FeVS2Te2 (Cm)

The starting structure is that of WS2 (R3m), with half of the S replaced by Te and W replaced by equal parts of Fe and V in one ordered arrangement.

Method
We optimised the atoms and lattice with plane-wave PBE+D3(BJ) in VASP, keeping the symmetry.

Computing times, on virtual CPUs of a shared server
Method | k-points | One run
PBE+D3(BJ) (VASP) | 11×7×11 | 4.2 min on 16 CPUs
One run is the wall time to compute the 6-atom cell from scratch, at fixed geometry with those k-points, plus any analysis of its bands, orbitals and charges, which differs between methods.

The density of states is a broadened average over interpolated bands, and can be 20% or more from the value at the Fermi level itself. The formation energy's elemental references include the S8 molecule. The spins were started parallel, and another order may lie lower.

Structure
data_FeVS2Te2
_symmetry_space_group_name_H-M 'Cm'
_symmetry_Int_Tables_number 8
_cell_length_a 12.138
_cell_length_b 3.347
_cell_length_c 5.639
_cell_angle_alpha 90
_cell_angle_beta 98.83
_cell_angle_gamma 90
loop_
_atom_site_label
_atom_site_fract_x
_atom_site_fract_y
_atom_site_fract_z
S1 0.1256 0 0.3684
S2 0.6158 0 0.8792
V1 0.5173 0 0.5012
Fe1 0.0124 0 0.0035
Te1 0.8604 0 0.2861
Te2 0.3624 0 0.793

Properties
Method | Formation energy (eV/atom) | Spin moment per atom (μB) | Volume per atom (Å³) | Density of states at E_F (states/eV per atom)
PBE+D3(BJ) | −0.461 | 0.13 | 18.86 | 0.51

It has no band gap in PBE+D3(BJ), and the states at the Fermi level are mainly Fe d and V d.